Na2Ni3NbO8 (R-3m)

The starting structure is that of Li2V3NbO8 (R-3m), with V replaced by Ni, and Li replaced by Na.

VASP relaxed the atoms and the lattice in PBE+U, with PBE PAW potentials (O, Na_pv, Ni_pv, Nb_pv), a 520 eV cutoff, Gaussian smearing of 0.05 eV, U = 6.2 eV on Ni d and 5×5×5 k-points along the computed cell's own vectors. r2SCAN was run once at that geometry, with no U, from the same starting spins. The spins are collinear and spin–orbit coupling is left out, so no moment has an orbital part. An atom's moment is the part within a sphere round it, so the atoms' moments needn't add up to the cell's. In a test, such moments on V to Ni lay typically 0.2 to 0.4 μB from measured ordered moments. In a test, a search of spin orders like the one below ended with antiparallel spins for three in four known antiferromagnets, and with parallel ones for seven in eight ferromagnets.

Computing times, on virtual CPUs of a shared Intel Xeon server
Method | k-points | Work | Runs | Total CPU time
PBE+U (VASP) | 5×5×5 | 1 cell of 14 atoms, relaxed | 19 | 16 h
r2SCAN (VASP) | 5×5×5 | 1 cell of 14 atoms, fixed geometry | 1 | 20 min
A total includes any relaxation, mostly from another method's geometry, and further runs for band edges, spin states, other properties or references, whose cells and meshes can differ.

A machine-learned potential finds that the relaxed structure, once disturbed, distorts and gains about 32 meV per atom or more. In a metal, r2SCAN tends to overstate moments. The PBE+U formation energy is against the pure elements, each relaxed by the same method but with no U on Ni. It includes the fitted corrections of Wang et al. (2021) that the Materials Project uses: −0.687 eV for each O and −2.541 eV for each Ni. In a test on known compounds, such values lay typically 0.05 eV per atom from measured enthalpies, and over 0.18 in one case of ten. It doesn't show whether the crystal is stable against other compounds.

Net spin moment of the 14-atom cell: PBE+U gives 3.00 μB, r2SCAN gives 3.00 μB
Formation energy: PBE+U gives −1.635 eV/atom
Volume: PBE+U gives 12.01 Å³ per atom

In PBE+U the state given has parallel spins, and no gap or one of under 0.1 eV. Its spins started with sizes of 1 μB on Ni and 0.6 μB on Nb. The crystal was first relaxed from a start with parallel spins, and two other patterns of signs were then tried at that geometry. The first state is the one given. The nearest other had antiparallel spins that don't cancel, with a net moment of 0.97 μB for this cell, and lay 30 meV per atom of Ni above it. An order that wasn't tried may lie lower. The same was done from high starting moments on Ni, which ended 90 meV per atom higher, with up to 2.1 μB on Ni. The relaxation kept the symmetry of the atoms and their starting spins. Any distortions of under 0.02 Å were then averaged out.

The crystal is trigonal (R-3m). Its 14-atom cell in POSCAR format:
Na2Ni3NbO8
1.0
3.1099 1.7955 5.0202
-3.1099 1.7955 5.0202
0 -3.591 5.0202
O Na Ni Nb
8 2 3 1
Direct
0.7249 0.7249 0.7249
0.2751 0.2751 0.2751
0.73 0.73 0.2995
0.2995 0.73 0.73
0.73 0.2995 0.73
0.27 0.7005 0.27
0.7005 0.27 0.27
0.27 0.27 0.7005
0.873 0.873 0.873
0.127 0.127 0.127
0.5 0 0.5
0 0.5 0.5
0.5 0.5 0
0.5 0.5 0.5

Spin moments in μB, in the same order of atoms:
PBE+U: −0.34 −0.34 −0.12 −0.12 −0.12 −0.12 −0.12 −0.12 0.00 0.00 1.51 1.51 1.51 0.09
r2SCAN: −0.11 −0.11 0.00 0.00 0.00 0.00 0.00 0.00 0.00 0.00 1.05 1.05 1.05 0.06